Relaxed structures: InGaSb2

Hydrostatic pressure was applied to InGaSb2. The atoms and the lattice relaxed at each pressure.

InGaSb2 (R3m), at 8 GPa, relaxed in PBEsol (VASP):
{"group": "R3m", "cell": {"a": 4.276, "c": 21.07}, "sites": [["Ga", "3a", 0, 0, 0.4991], ["In", "3a", 0, 0, 0.0016], ["Sb", "3a", 0, 0, 0.1297], ["Sb", "3a", 0, 0, 0.6197]]}
